Relaxed structures: In4GeS3

In In4GeS3, one Ge atom in 4 was replaced by Sn or Au. All runs used one cell of 32 atoms, in which the atoms and the lattice relaxed.

In4GeS3 (Pmmn), relaxed in r2SCAN:
{"group": "Pmmn", "origin": 2, "cell": {"a": 5.595, "b": 8.777, "c": 8.534}, "sites": [["Ge", "2a", 0.25, 0.25, 0.8657], ["In", "2a", 0.25, 0.25, 0.1838], ["In", "2b", 0.25, 0.75, 0.1383], ["In", "4e", 0.25, 0.0182, 0.6626], ["S", "2b", 0.25, 0.75, 0.7922], ["S", "4e", 0.25, 0.004, 0.358]]}

In4GeS3 (Pmmn), relaxed in PBEsol:
{"group": "Pmmn", "origin": 2, "cell": {"a": 5.542, "b": 8.775, "c": 8.457}, "sites": [["Ge", "2a", 0.25, 0.25, 0.8651], ["In", "2a", 0.25, 0.25, 0.1841], ["In", "2b", 0.25, 0.75, 0.1398], ["In", "4e", 0.25, 0.0172, 0.6632], ["S", "2b", 0.25, 0.75, 0.7957], ["S", "4e", 0.25, 0.0029, 0.3561]]}

In4GeS3 (Pmmn), relaxed in HSE06:
{"group": "Pmmn", "origin": 2, "cell": {"a": 5.599, "b": 8.952, "c": 8.428}, "sites": [["Ge", "2a", 0.25, 0.25, 0.8613], ["In", "2a", 0.25, 0.25, 0.1834], ["In", "2b", 0.25, 0.75, 0.1411], ["In", "4e", 0.25, 0.0154, 0.6641], ["S", "2b", 0.25, 0.75, 0.7907], ["S", "4e", 0.25, 0.0089, 0.3562]]}

Sn substituting for Ge in In4GeS3 (Pmmn), 1 in 4, relaxed in r2SCAN:
{"group": "Fmm2", "cell": {"a": 11.284, "b": 17.477, "c": 17.24}, "sites": [["Ge", "4a", 0, 0, 0.4332], ["Ge", "8b", 0.25, 0.25, 0.0657], ["In", "4a", 0, 0, 0.1], ["In", "4a", 0, 0, 0.5936], ["In", "8b", 0.25, 0.25, 0.4073], ["In", "8c", 0, 0.1141, 0.3298], ["In", "8c", 0, 0.1215, 0.8281], ["In", "8c", 0, 0.249, 0.0679], ["In", "8d", 0.2431, 0, 0.4313], ["In", "16e", 0.2487, 0.1352, 0.6689], ["S", "8c", 0, 0.125, 0.1796], ["S", "8c", 0, 0.1271, 0.6788], ["S", "8c", 0, 0.2469, 0.396], ["S", "8d", 0.2493, 0, 0.1069], ["S", "16e", 0.2493, 0.1274, 0.3197], ["Sn", "4a", 0, 0, 0.9361]]}

Sn substituting for Ge in In4GeS3 (Pmmn), 1 in 4, relaxed in PBEsol:
{"group": "Fmm2", "cell": {"a": 11.169, "b": 17.482, "c": 17.073}, "sites": [["Ge", "4a", 0, 0, 0.4334], ["Ge", "8b", 0.25, 0.25, 0.0661], ["In", "4a", 0, 0, 0.1003], ["In", "4a", 0, 0, 0.5936], ["In", "8b", 0.25, 0.25, 0.4073], ["In", "8c", 0, 0.1151, 0.3307], ["In", "8c", 0, 0.1216, 0.8281], ["In", "8c", 0, 0.2492, 0.0685], ["In", "8d", 0.2434, 0, 0.4304], ["In", "16e", 0.2493, 0.1345, 0.6686], ["S", "8c", 0, 0.1255, 0.1792], ["S", "8c", 0, 0.127, 0.6773], ["S", "8c", 0, 0.2475, 0.398], ["S", "8d", 0.2499, 0, 0.6045], ["S", "16e", 0.2492, 0.1268, 0.3207], ["Sn", "4a", 0, 0, 0.9357]]}

Sn substituting for Ge in In4GeS3 (Pmmn), 1 in 4, relaxed in HSE06:
{"group": "Fmm2", "cell": {"a": 11.3, "b": 17.742, "c": 17.09}, "sites": [["Ge", "4a", 0, 0, 0.431], ["Ge", "8b", 0.25, 0.25, 0.0671], ["In", "4a", 0, 0, 0.0994], ["In", "4a", 0, 0, 0.5937], ["In", "8b", 0.25, 0.25, 0.4074], ["In", "8c", 0, 0.1152, 0.3298], ["In", "8c", 0, 0.1231, 0.829], ["In", "8c", 0, 0.249, 0.0694], ["In", "8d", 0.2431, 0, 0.4307], ["In", "16e", 0.2483, 0.134, 0.6683], ["S", "8c", 0, 0.123, 0.1787], ["S", "8c", 0, 0.1257, 0.6789], ["S", "8c", 0, 0.2467, 0.3956], ["S", "8d", 0.2484, 0, 0.1073], ["S", "16e", 0.2494, 0.1297, 0.3202], ["Sn", "4a", 0, 0, 0.9339]]}

Au substituting for Ge in In4GeS3 (Pmmn), 1 in 4, relaxed in r2SCAN:
{"group": "Fmm2", "cell": {"a": 11.249, "b": 17.932, "c": 16.73}, "sites": [["Au", "4a", 0, 0, 0.935], ["Ge", "4a", 0, 0, 0.4327], ["Ge", "8b", 0.25, 0.25, 0.0655], ["In", "4a", 0, 0, 0.0911], ["In", "4a", 0, 0, 0.5954], ["In", "8b", 0.25, 0.25, 0.4041], ["In", "8c", 0, 0.1127, 0.8333], ["In", "8c", 0, 0.1164, 0.3334], ["In", "8c", 0, 0.2496, 0.0669], ["In", "8d", 0.2429, 0, 0.9356], ["In", "16e", 0.2496, 0.1352, 0.1668], ["S", "8c", 0, 0.1213, 0.1782], ["S", "8c", 0, 0.1261, 0.675], ["S", "8c", 0, 0.2482, 0.3939], ["S", "8d", 0.2402, 0, 0.615], ["S", "16e", 0.2433, 0.1318, 0.3192]]}

Au substituting for Ge in In4GeS3 (Pmmn), 1 in 4, relaxed in PBEsol:
{"group": "Fmm2", "cell": {"a": 11.143, "b": 17.732, "c": 16.722}, "sites": [["Au", "4a", 0, 0, 0.9353], ["Ge", "4a", 0, 0, 0.4329], ["Ge", "8b", 0.25, 0.25, 0.0652], ["In", "4a", 0, 0, 0.0914], ["In", "4a", 0, 0, 0.5949], ["In", "8b", 0.25, 0.25, 0.404], ["In", "8c", 0, 0.113, 0.8326], ["In", "8c", 0, 0.1166, 0.333], ["In", "8c", 0, 0.2495, 0.0674], ["In", "8d", 0.2438, 0, 0.9352], ["In", "16e", 0.2496, 0.1352, 0.1674], ["S", "8c", 0, 0.1231, 0.1779], ["S", "8c", 0, 0.1271, 0.6747], ["S", "8c", 0, 0.2484, 0.3965], ["S", "8d", 0.2412, 0, 0.6119], ["S", "16e", 0.2437, 0.13, 0.3198]]}

Au substituting for Ge in In4GeS3 (Pmmn), 1 in 4, relaxed in HSE06:
{"group": "Fmm2", "cell": {"a": 11.289, "b": 18.203, "c": 16.56}, "sites": [["Au", "4a", 0, 0, 0.9338], ["Ge", "4a", 0, 0, 0.4311], ["Ge", "8b", 0.25, 0.25, 0.067], ["In", "4a", 0, 0, 0.0918], ["In", "4a", 0, 0, 0.5952], ["In", "8b", 0.25, 0.25, 0.4039], ["In", "8c", 0, 0.1133, 0.8336], ["In", "8c", 0, 0.1174, 0.3343], ["In", "8c", 0, 0.2499, 0.5678], ["In", "8d", 0.2427, 0, 0.9345], ["In", "16e", 0.2493, 0.134, 0.1661], ["S", "8c", 0, 0.1192, 0.1786], ["S", "8c", 0, 0.1237, 0.6735], ["S", "8c", 0, 0.2479, 0.393], ["S", "8d", 0.2389, 0, 0.6165], ["S", "16e", 0.2424, 0.134, 0.3197]]}
